Relaxed structures: Hf2ZrTiN4

The amount of C in Hf2ZrTiN4 was varied, by putting it in place of one N atom (next to 4 Hf and 2 Ti) in cells of 32, 16 and 8 atoms. In each cell the atoms and the lattice relaxed.

C substituting for N (next to 4 Hf and 2 Ti) in Hf2ZrTiN4 (Pmmm), 6.25% C, relaxed in PBEsol (VASP):
{"group": "Fmmm", "cell": {"a": 8.915, "b": 12.596, "c": 12.598}, "sites": [["C", "4a", 0, 0, 0], ["Hf", "16m", 0, 0.1247, 0.3779], ["Hf", "16m", 0, 0.1252, 0.1227], ["N", "4b", 0, 0, 0.5], ["N", "8c", 0, 0.25, 0.25], ["N", "8h", 0, 0.2495, 0.5], ["N", "8i", 0, 0, 0.2508], ["N", "32p", 0.2494, 0.1251, 0.3804], ["Ti", "8e", 0.25, 0.25, 0], ["Ti", "8g", 0.2409, 0, 0], ["Zr", "8d", 0.25, 0, 0.25], ["Zr", "8f", 0.25, 0.25, 0.25]]}

C substituting for N (next to 4 Hf and 2 Ti) in Hf2ZrTiN4 (Pmmm), 12.5% C, relaxed in PBEsol (VASP):
{"group": "Fmmm", "cell": {"a": 6.307, "b": 8.925, "c": 12.639}, "sites": [["C", "4a", 0, 0, 0], ["Hf", "16n", 0.249, 0, 0.3779], ["N", "4b", 0, 0, 0.5], ["N", "8i", 0, 0, 0.2491], ["N", "16j", 0.25, 0.25, 0.12], ["Ti", "8h", 0, 0.2385, 0], ["Zr", "8c", 0, 0.25, 0.25]]}

C substituting for N (next to 4 Hf and 2 Ti) in Hf2ZrTiN4 (Pmmm), 25% C, relaxed in PBEsol (VASP):
8
Lattice="3.1847 0 0 0 4.4454 0 0 0 6.3412" pbc="T T T"
Ti 0 0 0
C 0 2.223 0
N 1.592 0 1.543
Hf 1.592 2.223 1.543
Zr 0 0 3.171
N 0 2.223 3.171
N 1.592 0 4.798
Hf 1.592 2.223 4.798
